Relaxed structures: NbTeBr3

In NbTeBr3, one Te atom in 8 was replaced by As or Se. All runs used one cell of 40 atoms, in which the atoms and the lattice relaxed.

NbTeBr3 (P2/c), relaxed in HSE06+D3(BJ):
{"group": "P2/c", "cell": {"a": 6.497, "b": 6.982, "c": 12.446, "beta": 98.22}, "sites": [["Br", "4g", 0.1568, 0.182, 0.5474], ["Br", "4g", 0.2582, 0.0474, 0.8057], ["Br", "4g", 0.3612, 0.2928, 0.0597], ["Nb", "4g", 0.0683, 0.1493, 0.1474], ["Te", "4g", 0.1927, 0.4391, 0.304]]}

As substituting for Te in NbTeBr3 (P2/c), 1 in 8, spin-polarized, relaxed in r2SCAN+D3(BJ):
40
Lattice="6.6368 7.0912 0.0144 6.7647 -7.2104 0.0541 -5.0874 0.0788 -12.5502" pbc="T T T"
Br 2.523 -1.288 -11.971
Br 2.48 5.889 -11.986
Br 3.904 2.034 -11.754
Br 3.958 -5.006 -11.652
Nb 1.913 -6.068 -10.707
Nb 1.837 1.046 -10.67
Br -0.429 -0.302 -10.051
Te 0.26 -3.961 -10.018
Br 6.294 -0.345 -10.002
Te 0.101 3.138 -10.042
As 2.354 -4.267 -8.659
Br 2.781 -0.4 -8.744
Br 9.501 -0.388 -8.714
Te 2.409 3.081 -8.702
Nb 0.595 1.055 -8.097
Nb 7.263 1.045 -8.026
Br 5.292 -5.166 -6.976
Br 5.194 2.019 -7.008
Br -0.12 -1.291 -6.819
Br 6.603 -1.342 -6.781
Br 1.776 1.27 -5.697
Br 8.451 1.265 -5.659
Br 3.119 -2.062 -5.483
Br 3.081 5.156 -5.484
Nb 1.039 -1.059 -4.418
Nb 7.734 -1.102 -4.378
Te 5.931 -3.141 -3.79
Br 5.504 0.301 -3.77
Br -1.177 0.365 -3.805
Te 5.865 4.008 -3.794
Br 2.02 0.336 -2.458
Te 8.243 -3.163 -2.429
Br 8.701 0.286 -2.423
Te 8.178 3.983 -2.434
Nb 6.464 -1.108 -1.819
Nb 6.409 6.052 -1.843
Br 4.368 -2.096 -0.758
Br 11.072 -2.117 -0.719
Br 5.82 -5.895 -0.52
Br 5.738 1.222 -0.522

As substituting for Te in NbTeBr3 (P2/c), 1 in 8, spin-polarized, relaxed in rVV10:
40
Lattice="6.618 7.0844 -0.0046 6.7297 -7.1887 0.0325 -5.0285 0.0709 -12.6445" pbc="T T T"
Br 2.579 -1.302 -12.066
Br 2.538 5.856 -12.08
Br 3.944 2.09 -11.884
Br 3.98 -4.94 -11.763
Nb 1.92 -6.041 -10.8
Nb 1.867 1.069 -10.774
Br -0.434 -0.292 -10.15
Te 0.103 3.192 -10.151
Te 0.266 -3.888 -10.13
Br 6.257 -0.333 -10.12
Br 2.828 -0.394 -8.818
Br 9.532 -0.375 -8.808
Te 2.454 3.134 -8.769
As 2.389 -4.166 -8.705
Nb 0.61 1.08 -8.168
Nb 7.275 1.075 -8.123
Br 5.184 2.076 -7.08
Br 5.255 -5.089 -7.046
Br 6.577 -1.352 -6.878
Br -0.131 -1.303 -6.898
Br 1.808 1.288 -5.735
Br 8.47 1.282 -5.714
Br 3.133 -2.122 -5.576
Br 3.111 5.077 -5.562
Nb 1.052 -1.08 -4.467
Nb 7.724 -1.119 -4.446
Te 5.888 -3.183 -3.858
Te 5.838 3.946 -3.865
Br 5.458 0.299 -3.832
Br -1.201 0.354 -3.844
Te 8.245 -3.209 -2.454
Br 2.054 0.332 -2.477
Br 8.711 0.286 -2.461
Te 8.197 3.93 -2.463
Nb 6.392 6.021 -1.873
Nb 6.439 -1.122 -1.85
Br 4.34 -2.147 -0.751
Br 11.015 -2.166 -0.739
Br 5.758 -5.864 -0.558
Br 5.687 1.246 -0.563

As substituting for Te in NbTeBr3 (P2/c), 1 in 8, spin-polarized, relaxed in HSE06+D3(BJ):
40
Lattice="6.4512 6.8921 -0.0335 6.5919 -7.0235 0.0135 -4.8695 0.0903 -12.3318" pbc="T T T"
Br 2.567 -1.264 -11.786
Br 2.512 5.711 -11.802
Br 3.886 2.046 -11.633
Br 3.949 -4.807 -11.516
Nb 1.939 -5.891 -10.561
Nb 1.858 1.037 -10.526
Te 0.293 -3.803 -9.858
Br -0.386 -0.28 -9.931
Br 6.156 -0.333 -9.923
Te 0.136 3.107 -9.888
Br 2.786 -0.396 -8.605
Br 9.334 -0.379 -8.616
Te 2.453 3.039 -8.594
As 2.399 -4.098 -8.538
Nb 0.636 1.05 -7.981
Nb 7.128 1.029 -7.951
Br 5.19 -4.968 -6.884
Br 5.088 2.004 -6.91
Br 6.445 -1.332 -6.753
Br -0.11 -1.264 -6.745
Br 8.295 1.24 -5.599
Br 1.795 1.259 -5.597
Br 3.075 -2.065 -5.46
Br 3.036 4.954 -5.452
Nb 7.553 -1.096 -4.366
Nb 1.037 -1.041 -4.361
Te 5.751 -3.101 -3.77
Br 5.353 0.287 -3.78
Br -1.151 0.358 -3.769
Te 5.685 3.853 -3.78
Te 8.005 3.826 -2.462
Te 8.07 -3.132 -2.45
Br 2.015 0.326 -2.405
Br 8.519 0.267 -2.417
Nb 6.244 5.868 -1.861
Nb 6.305 -1.096 -1.834
Br 10.771 -2.135 -0.757
Br 4.248 -2.102 -0.747
Br 5.643 -5.725 -0.574
Br 5.558 1.203 -0.579

Se substituting for Te in NbTeBr3 (P2/c), 1 in 8, relaxed in r2SCAN+D3(BJ):
40
Lattice="6.6005 7.094 -0.0259 6.7284 -7.2137 -0.0008 -4.9701 0.0664 -12.4774" pbc="T T T"
Br 2.639 -1.287 -11.929
Br 2.579 5.897 -11.936
Br 4.043 2.029 -11.694
Br 4.022 -5.045 -11.637
Nb 1.944 -6.091 -10.624
Nb 1.926 1.046 -10.634
Br 6.324 -0.413 -10.055
Te 0.184 -4.033 -10.013
Br -0.338 -0.312 -10.047
Te 0.17 3.125 -10.042
Se 2.335 -4.221 -8.742
Br 2.842 -0.399 -8.697
Br 9.525 -0.391 -8.709
Te 2.476 3.078 -8.674
Nb 7.286 0.987 -8.112
Nb 0.647 1.062 -8.084
Br 5.293 -5.142 -7.053
Br 5.208 1.976 -7.026
Br -0.102 -1.276 -6.811
Br 6.57 -1.34 -6.828
Br 8.45 1.249 -5.716
Br 1.796 1.28 -5.675
Br 3.129 -2.064 -5.483
Br 3.08 5.126 -5.491
Nb 1.06 -1.053 -4.404
Nb 7.72 -1.101 -4.422
Te 5.921 -3.14 -3.824
Br 5.5 0.302 -3.804
Br -1.159 0.363 -3.794
Te 5.859 4.008 -3.826
Te 8.239 -3.161 -2.469
Br 8.702 0.286 -2.472
Te 8.171 3.99 -2.464
Br 2.037 0.341 -2.448
Nb 6.466 -1.102 -1.858
Nb 6.398 6.054 -1.87
Br 4.374 -2.087 -0.783
Br 11.039 -2.147 -0.796
Br 5.792 -5.914 -0.564
Br 5.756 1.239 -0.571

Se substituting for Te in NbTeBr3 (P2/c), 1 in 8, relaxed in rVV10:
40
Lattice="6.5913 7.0868 -0.0428 6.7034 -7.1919 -0.0159 -4.9276 0.0626 -12.5894" pbc="T T T"
Br 2.684 -1.301 -12.038
Br 2.637 5.869 -12.048
Br 4.054 -4.979 -11.792
Br 4.07 2.086 -11.841
Nb 1.969 -6.052 -10.736
Nb 1.947 1.068 -10.747
Br 6.303 -0.391 -10.174
Br -0.351 -0.307 -10.155
Te 0.16 3.174 -10.159
Te 0.183 -3.963 -10.122
Se 2.384 -4.158 -8.819
Br 2.882 -0.396 -8.783
Br 9.559 -0.38 -8.811
Te 2.513 3.127 -8.753
Nb 7.293 1.02 -8.201
Nb 0.653 1.085 -8.162
Br 5.259 -5.065 -7.121
Br 5.204 2.036 -7.082
Br -0.118 -1.289 -6.894
Br 6.546 -1.345 -6.925
Br 8.474 1.272 -5.773
Br 1.822 1.3 -5.723
Br 3.142 -2.115 -5.578
Br 3.106 5.059 -5.576
Nb 1.07 -1.072 -4.457
Nb 7.714 -1.113 -4.487
Te 5.885 -3.18 -3.892
Br 5.46 0.304 -3.862
Te 5.832 3.954 -3.891
Br -1.183 0.358 -3.834
Te 8.25 -3.202 -2.498
Br 2.072 0.338 -2.474
Br 8.717 0.289 -2.508
Te 8.195 3.938 -2.497
Nb 6.448 -1.116 -1.887
Nb 6.392 6.029 -1.9
Br 11 -2.18 -0.805
Br 4.351 -2.134 -0.776
Br 5.751 -5.874 -0.594
Br 5.714 1.261 -0.604

Se substituting for Te in NbTeBr3 (P2/c), 1 in 8, relaxed in HSE06+D3(BJ):
40
Lattice="6.4334 6.9077 -0.0677 6.5533 -7.0201 -0.0394 -4.7667 0.0669 -12.2655" pbc="T T T"
Br 2.617 5.724 -11.755
Br 2.673 -1.267 -11.746
Br 4.018 2.041 -11.573
Br 3.998 -4.854 -11.517
Nb 1.956 -5.911 -10.48
Nb 1.939 1.035 -10.491
Br 6.193 -0.391 -9.974
Te 0.203 -3.879 -9.863
Br -0.299 -0.297 -9.926
Te 0.192 3.088 -9.893
Se 2.363 -4.06 -8.628
Br 2.845 -0.392 -8.561
Br 9.361 -0.377 -8.614
Te 2.504 3.04 -8.566
Nb 7.154 0.982 -8.035
Nb 0.681 1.054 -7.968
Br 5.185 -4.938 -6.959
Br 5.112 1.983 -6.926
Br 6.414 -1.318 -6.794
Br -0.091 -1.253 -6.737
Br 8.3 1.233 -5.655
Br 1.813 1.268 -5.577
Br 3.085 -2.066 -5.455
Br 3.044 4.931 -5.458
Nb 7.546 -1.084 -4.406
Nb 1.058 -1.038 -4.348
Te 5.753 -3.095 -3.801
Br 5.353 0.297 -3.809
Br -1.134 0.355 -3.758
Te 5.696 3.864 -3.804
Te 8.076 -3.119 -2.487
Br 8.523 0.278 -2.461
Te 8.016 3.845 -2.485
Br 2.03 0.332 -2.398
Nb 6.313 -1.084 -1.869
Nb 6.251 5.883 -1.883
Br 4.259 -2.085 -0.772
Br 10.753 -2.142 -0.826
Br 5.617 -5.737 -0.613
Br 5.582 1.227 -0.622
